Computed properties of LaPd2Zn (P63/mmc)

The starting structure is that of LaPd2In (P6_3/mmc), with In replaced by Zn.

Method
VASP relaxed the cell in PBEsol, with PBE PAW potentials (Zn, Pd, La), a 450 eV cutoff, Gaussian smearing of 0.1 eV. A copy was also relaxed with the machine-learned potential MACE-MPA-0.

Computing times, on virtual CPUs of a shared server
Method | k-points | One run
PBEsol (VASP) | 9×9×4 | 5 min on 1 CPU
r2SCAN (VASP) | 9×9×4 | 6.4 min on 4 CPUs
MACE-MPA-0 | n/a | under 1 s on 1 CPU
One run is the wall time to compute the 8-atom cell from scratch, at fixed geometry with those k-points, plus any analysis of its bands, orbitals and charges, which differs between methods.

The density of states is a broadened average over interpolated bands, and can be 20% or more from the value at the Fermi level itself.

Properties
Property | PBEsol | MACE-MPA-0
Formation energy (eV/atom) | −0.720 | −0.770
Volume per atom (Å³) | 19.70 | 20.87
Bulk modulus (GPa) | 96 | 75
Density of states at E_F (states/eV per atom) | 0.43 | n/a
Shear modulus (GPa) | 32 | 29
Debye temperature from elasticity (K) | 237 | 226
Highest phonon at Γ (cm⁻¹) | 193 | 165

It has no band gap in PBEsol.

Stability
At 0 K, PBEsol finds no imaginary vibration at the zone centre.

Structure
The crystal is hexagonal, P63/mmc (No. 194), with a = 4.401 Å, c = 9.392 Å. Its sites are Zn 2a (0, 0, 0); Pd 4f (2/3, 1/3, 0.071); La 2c (1/3, 2/3, 1/4).